Orthorhombic W3TeO12 from first principles

W3TeO12 was built from W3MoO12 (Amm2; itself made from WO3 by substitution) by replacing Mo by Te.

How was it computed?
PBEsol: plane-wave DFT (VASP), gave the structure
HSE06@PBE: hybrid DFT (GPAW), at the PBEsol geometry
PET-OMAD-S: machine-learned potential, relaxed for itself

Computing times, on virtual CPUs of a shared server
Method | k-points | One run
PBEsol (VASP) | 6×5×5 | not given
LAK (VASP) | 6×5×5 | not given
HSE06@PBE (GPAW) | 4×3×3 | 8.7 min on 8 CPUs
PET-OMAD-S | n/a | under 1 s on 1 CPU
One run is the wall time to compute the 16-atom cell from scratch, at fixed geometry with those k-points, plus any analysis of its bands, orbitals and charges, which differs between methods.

A machine-learned potential finds that this structure, once disturbed, distorts and gains at least 11 meV per atom. The HSE06@PBE k-mesh misses a band edge, which was reached by a step of 0.20 eV along the PBEsol bands. Spin-orbit coupling is left out of the properties listed below, though the crystal holds Te and W. A review of the runs doubts the band gap from HSE06@PBE (GPAW), as the step to a band edge, which was taken from another method's bands, may not hold here.

Where are the atoms?
The crystal is orthorhombic (Amm2). Its primitive cell in extended XYZ format, in Å:
16
Lattice="5.3651 0 0 0 3.8238 -5.3631 0 3.8238 5.3631" pbc="T T T"
O 0 1.921 -2.685
O 2.683 5.728 0
O 4.033 3.811 -4.016
O 1.332 3.811 -4.016
O 1.345 3.797 -1.34
O 4.02 3.797 -1.34
O 0 1.921 2.685
O 2.683 1.87 0
O 4.02 3.797 1.34
O 1.345 3.797 1.34
O 1.332 3.811 4.016
O 4.033 3.811 4.016
Te 2.683 3.793 0
W 0 3.947 2.679
W 2.683 7.621 0
W 0 3.947 -2.679

What does the calculation predict?
Property | Method and value
Band gap (eV) | PBEsol gives 1.36, HSE06@PBE gives 3.03
Formation energy (eV/atom) | PBEsol gives −1.869
Volume per atom (Å³) | PBEsol gives 13.75, PET-OMAD-S gives 14.00

In PBEsol the gap is nearly direct; the valence edge is mainly O p; the conduction edge is mainly W d.

What is known of its stability?
At 0 K, PET-OMAD-S finds it unstable, with imaginary vibration at the zone centre (down to 118i cm⁻¹).